NiAg11Sn3Sb (Pm)

The starting structure is that of Ag3Sn (Pmmn), with 1/4 of the Sn replaced by Sb and 1/12 of the Ag replaced by Ni in one ordered arrangement.

Method
r2SCAN: meta-GGA DFT (VASP), gave the structure
PBEsol: plane-wave DFT (VASP), relaxed for itself
MACE-MPA-0: machine-learned potential, relaxed for itself

Computing times, on virtual CPUs of a shared Intel Xeon server
Method | k-points | One run
r2SCAN (VASP) | 7×7×3 | not given
r2SCAN (GPAW) | 7×7×3 | 14 min on 8 CPUs
PBEsol (VASP) | 7×7×3 | not given
MACE-MPA-0 | n/a | under 1 s on 1 CPU
One run is the wall time to compute the 16-atom cell from scratch, at fixed geometry with those k-points, plus any analysis of its bands, orbitals and charges, which differs between methods.

The properties listed below are for a state with no moment on Ni. The density of states is a broadened average over interpolated bands, and can be 20% or more from the value at the Fermi level itself.

Structure
The crystal is monoclinic (Pm). Its primitive cell in fractional coordinates:
a, b, c = 5.154, 4.747, 12.081 Å; α, β, γ = 90°, 90.8°, 90°
Ni 0.7876 0.5 0.8799
Ag 0.2999 0.5 0.0009
Ag 0.6894 0 0.7469
Ag 0.1468 0 0.8755
Ag 0.183 0 0.6243
Ag 0.8539 0.5 0.6297
Ag 0.3422 0.5 0.498
Ag 0.6722 0 0.2489
Ag 0.1698 0 0.3737
Ag 0.8433 0.5 0.3744
Ag 0.1592 0 0.1258
Ag 0.8206 0.5 0.1185
Sn 0.6732 0 0.9882
Sn 0.6864 0 0.5012
Sn 0.328 0.5 0.2479
Sb 0.3446 0.5 0.7663

Stability
At 0 K, MACE-MPA-0 finds no imaginary vibration in a supercell of 64 atoms. In r2SCAN it is unstable against its elements.

Properties
Formation energy (eV/atom): r2SCAN gives 0.051, PBEsol gives −0.015, MACE-MPA-0 gives 0.010
Volume per atom (Å³): r2SCAN gives 18.47, PBEsol gives 17.78, MACE-MPA-0 gives 19.02
Bulk modulus (GPa): MACE-MPA-0 gives 68
Density of states within 0.4 eV of E_F (states/eV per atom): r2SCAN gives 0.29, PBEsol gives 0.31

It has no band gap in r2SCAN.